Relaxed structures: Nb2FeB2

In Nb2FeB2, one Fe atom in 6 was replaced by Ni, Ru or Pt. All runs used one cell of 30 atoms, in which the atoms and the lattice relaxed.

Nb2FeB2 (P4/mbm), spin-polarized, relaxed in PBEsol:
{"group": "P4/mbm", "cell": {"a": 5.834, "c": 3.258}, "sites": [["B", "4h", 0.1097, 0.3903, 0.5], ["Fe", "2b", 0, 0, 0.5], ["Nb", "4g", 0.1811, 0.6811, 0]]}

Nb2FeB2 (P4/mbm), spin-polarized, relaxed in HSE06 (doubtful):
{"group": "P4/mbm", "cell": {"a": 5.959, "c": 3.227}, "sites": [["B", "4h", 0.106, 0.394, 0.5], ["Fe", "2b", 0, 0, 0.5], ["Nb", "4g", 0.1819, 0.6819, 0]]}

Ni substituting for Fe in Nb2FeB2 (P4/mbm), 1 in 6, spin-polarized, relaxed in PBEsol:
{"group": "P4/m", "cell": {"a": 5.828, "c": 9.796}, "sites": [["B", "4j", 0.1102, 0.3927, 0], ["B", "8l", 0.1101, 0.3907, 0.3333], ["Fe", "1c", 0.5, 0.5, 0], ["Fe", "2g", 0, 0, 0.335], ["Fe", "2h", 0.5, 0.5, 0.3329], ["Nb", "4k", 0.1808, 0.6808, 0.5], ["Nb", "8l", 0.1809, 0.6814, 0.1671], ["Ni", "1a", 0, 0, 0]]}

Ni substituting for Fe in Nb2FeB2 (P4/mbm), 1 in 6, spin-polarized, relaxed in r2SCAN:
{"group": "P4/m", "cell": {"a": 5.913, "c": 9.776}, "sites": [["B", "4j", 0.1069, 0.3932, 0], ["B", "8l", 0.1078, 0.3931, 0.3331], ["Fe", "1c", 0.5, 0.5, 0], ["Fe", "2g", 0, 0, 0.3332], ["Fe", "2h", 0.5, 0.5, 0.3331], ["Nb", "4k", 0.1815, 0.6821, 0.5], ["Nb", "8l", 0.1822, 0.6817, 0.167], ["Ni", "1a", 0, 0, 0]]}

Ni substituting for Fe in Nb2FeB2 (P4/mbm), 1 in 6, spin-polarized, relaxed in HSE06 (doubtful):
{"group": "P4/m", "cell": {"a": 5.941, "c": 9.689}, "sites": [["B", "4j", 0.106, 0.3943, 0], ["B", "8l", 0.1069, 0.3944, 0.3327], ["Fe", "1c", 0.5, 0.5, 0], ["Fe", "2g", 0, 0, 0.3344], ["Fe", "2h", 0.5, 0.5, 0.3328], ["Nb", "4k", 0.1816, 0.6819, 0.5], ["Nb", "8l", 0.1816, 0.6828, 0.1662], ["Ni", "1a", 0, 0, 0]]}

Ru substituting for Fe in Nb2FeB2 (P4/mbm), 1 in 6, spin-polarized, relaxed in PBEsol:
{"group": "P4/m", "cell": {"a": 5.848, "c": 9.82}, "sites": [["B", "4j", 0.1104, 0.3893, 0], ["B", "8l", 0.1091, 0.3899, 0.3344], ["Fe", "1c", 0.5, 0.5, 0], ["Fe", "2g", 0, 0, 0.3337], ["Fe", "2h", 0.5, 0.5, 0.3356], ["Nb", "4k", 0.1807, 0.6812, 0.5], ["Nb", "8l", 0.1826, 0.6774, 0.1693], ["Ru", "1a", 0, 0, 0]]}

Ru substituting for Fe in Nb2FeB2 (P4/mbm), 1 in 6, spin-polarized, relaxed in r2SCAN:
{"group": "P4/m", "cell": {"a": 5.926, "c": 9.808}, "sites": [["B", "4j", 0.1077, 0.3898, 0], ["B", "8l", 0.107, 0.3923, 0.3344], ["Fe", "1c", 0.5, 0.5, 0], ["Fe", "2g", 0, 0, 0.3325], ["Fe", "2h", 0.5, 0.5, 0.3349], ["Nb", "4k", 0.1817, 0.6828, 0.5], ["Nb", "8l", 0.1835, 0.678, 0.1694], ["Ru", "1a", 0, 0, 0]]}

Ru substituting for Fe in Nb2FeB2 (P4/mbm), 1 in 6, spin-polarized, relaxed in HSE06:
{"group": "P4/m", "cell": {"a": 5.938, "c": 9.759}, "sites": [["B", "4j", 0.1061, 0.3888, 0], ["B", "8l", 0.1064, 0.3931, 0.3343], ["Fe", "1c", 0.5, 0.5, 0], ["Fe", "2g", 0, 0, 0.3322], ["Fe", "2h", 0.5, 0.5, 0.3351], ["Nb", "4k", 0.181, 0.6826, 0.5], ["Nb", "8l", 0.1829, 0.6779, 0.1693], ["Ru", "1a", 0, 0, 0]]}

Pt substituting for Fe in Nb2FeB2 (P4/mbm), 1 in 6, spin-polarized, relaxed in PBEsol:
{"group": "P4/m", "cell": {"a": 5.844, "c": 9.882}, "sites": [["B", "4j", 0.1118, 0.3942, 0], ["B", "8l", 0.1094, 0.3898, 0.3348], ["Fe", "1c", 0.5, 0.5, 0], ["Fe", "2g", 0, 0, 0.3355], ["Fe", "2h", 0.5, 0.5, 0.3376], ["Nb", "4k", 0.1801, 0.6812, 0.5], ["Nb", "8l", 0.184, 0.6757, 0.1712], ["Pt", "1a", 0, 0, 0]]}

Pt substituting for Fe in Nb2FeB2 (P4/mbm), 1 in 6, spin-polarized, relaxed in r2SCAN:
{"group": "P4/m", "cell": {"a": 5.935, "c": 9.839}, "sites": [["B", "4j", 0.1085, 0.3954, 0], ["B", "8l", 0.1072, 0.3925, 0.3345], ["Fe", "1c", 0.5, 0.5, 0], ["Fe", "2g", 0, 0, 0.3336], ["Fe", "2h", 0.5, 0.5, 0.3362], ["Nb", "4k", 0.1809, 0.6825, 0.5], ["Nb", "8l", 0.1847, 0.6763, 0.1708], ["Pt", "1a", 0, 0, 0]]}

Pt substituting for Fe in Nb2FeB2 (P4/mbm), 1 in 6, spin-polarized, relaxed in HSE06 (doubtful):
{"group": "P4/m", "cell": {"a": 5.95, "c": 9.776}, "sites": [["B", "4j", 0.1064, 0.3949, 0], ["B", "8l", 0.1067, 0.3935, 0.3341], ["Fe", "1c", 0.5, 0.5, 0], ["Fe", "2g", 0, 0, 0.3333], ["Fe", "2h", 0.5, 0.5, 0.336], ["Nb", "4k", 0.1803, 0.6824, 0.5], ["Nb", "8l", 0.184, 0.6761, 0.17], ["Pt", "1a", 0, 0, 0]]}
